Cubic NbMnNiAl from first principles

NbMnNiAl was modelled from NbMnIrAl (F-43m) by replacing Ir by Ni.

r2SCAN: meta-GGA DFT (our DFT code), gave the structure
HSE06: hybrid DFT (our DFT code), relaxed for itself
PBEsol: plane-wave DFT (our DFT code), relaxed for itself
MACE-MPA-0: machine-learned potential, relaxed for itself

Computing times, on virtual CPUs of a shared AMD EPYC server
Method | k-points | One run
r2SCAN (our DFT code) | 11×11×11 | 22 s on 1 CPU
PBEsol (our DFT code) | 11×11×11 | 15 s on 1 CPU
r2SCAN+rVV10 (our DFT code) | 11×11×11 | 17 s on 1 CPU
OFR2 (VASP) | 11×11×11 | not given
HSE06 (our DFT code) | 9×9×9 | 26 s on 4 CPUs
RPA@PBEsol (VASP) | n/a | not given
MACE-MPA-0 | n/a | under 1 s on 1 CPU
One run is the wall time to compute the 4-atom cell from scratch, at fixed geometry with those k-points, plus any analysis of its bands, orbitals and charges, which differs between methods. The RPA's time for a cell covers about twenty starts of its program, on the primitive cell and several k-meshes, which count as one run.

The properties listed below are for a state with no moment on Mn or Ni. The formation energy's elemental references include antiferromagnetic fcc Mn. HSE06 tends to make a metal's bands too wide and its moments too large, so a GGA is often nearer to measurement. The density of states is a broadened average over interpolated bands, and can be 20% or more from the value at the Fermi level itself. A review of the runs doubts the bulk modulus, shear modulus, volume per atom, density of states and formation energy from HSE06 (our DFT code), as a missing or small moment may come from starting with too little spin, or none.

The crystal is cubic (F-43m). Its primitive cell in fractional coordinates:
a, b, c = 4.208, 4.208, 4.208 Å; α, β, γ = 60°, 60°, 60°
Al 0.5 0.5 0.5
Mn 0.75 0.75 0.75
Nb 0 0 0
Ni 0.25 0.25 0.25

Formation energy (eV/atom): r2SCAN gives −0.225, HSE06 gives 0.054, PBEsol gives −0.286, MACE-MPA-0 gives −0.291
Volume per atom (Å³): r2SCAN gives 13.17, HSE06 gives 13.13, PBEsol gives 12.98, MACE-MPA-0 gives 13.50
Bulk modulus (GPa): r2SCAN gives 203, HSE06 gives 201, PBEsol gives 205, MACE-MPA-0 gives 148
Density of states at E_F (states/eV per atom): r2SCAN gives 0.77, HSE06 gives 0.59, PBEsol gives 0.83
Shear modulus (GPa): r2SCAN gives 81, HSE06 gives 80, PBEsol gives 64, MACE-MPA-0 gives 60
Debye temperature from elasticity (K): r2SCAN gives 467, HSE06 gives 464, PBEsol gives 418, MACE-MPA-0 gives 404

It has no band gap in r2SCAN, and the states at the Fermi level are mainly Ni d, Nb d and Mn d. It has none in HSE06 either.

At 0 K, PBEsol finds no imaginary vibration at the zone centre. The RPA's numerical error is about 5 meV per atom in a crystal with a clear gap and 15 in one without (40 in a magnetic metal), or at times three times that, so it doesn't resolve smaller differences. Its formation energies count from magnetic elements whose own energies can be 0.1 to 0.2 eV per atom off. In RPA@PBEsol (VASP), at the r2SCAN geometry and so with some strain energy, this crystal's formation energy from the elements is −0.271 eV/atom.